Hf3Ta2Co2 (C2/m)

Hf3Ta2Co2 was modelled from Hf3Zr2Co2 (C2/m) by replacing Zr by Ta.

Method
PBEsol: plane-wave DFT (VASP), gave the structure
SevenNet-0: machine-learned potential, relaxed for itself

Computing times, on virtual CPUs of a shared Intel Xeon server
Method | k-points | One run
PBEsol (VASP) | 11×11×11 | 3.2 min on 12 CPUs
r2SCAN (VASP) | 11×11×11 | 8.4 min on 16 CPUs
SevenNet-0 | n/a | under 1 s on 1 CPU
One run is the wall time to compute the 7-atom cell from scratch, at fixed geometry with those k-points, plus any analysis of its bands, orbitals and charges, which differs between methods.

The properties listed below are for a state with no moment on Co. The density of states is a broadened average over interpolated bands, and can be 20% or more from the value at the Fermi level itself.

Properties
Method | Formation energy (eV/atom) | Volume per atom (Å³) | Bulk modulus (GPa) | Density of states at E_F (states/eV per atom)
PBEsol | −0.160 | 16.99 | n/a | 0.81
SevenNet-0 | −0.189 | 17.60 | 142 | n/a

It has no band gap in PBEsol, and the states at the Fermi level are mainly Co d, Hf d and Ta d.

Stability
At 0 K, SevenNet-0 finds it unstable, with imaginary vibration in a supercell of 56 atoms (down to 51i cm⁻¹).

Structure
The crystal is monoclinic (C2/m). Its primitive cell in extended XYZ format, in Å:
7
Lattice="0 -3.0719 0 -5.3733 1.5359 0.062 -2.0847 1.5359 -7.179" pbc="T T T"
Co -1.083 -1.536 -1.675
Co -6.375 1.536 -5.442
Ta -4.388 0 -5.94
Ta -3.07 0 -1.177
Hf 0 0 0
Hf -2.353 -1.536 -3.987
Hf -5.105 1.536 -3.13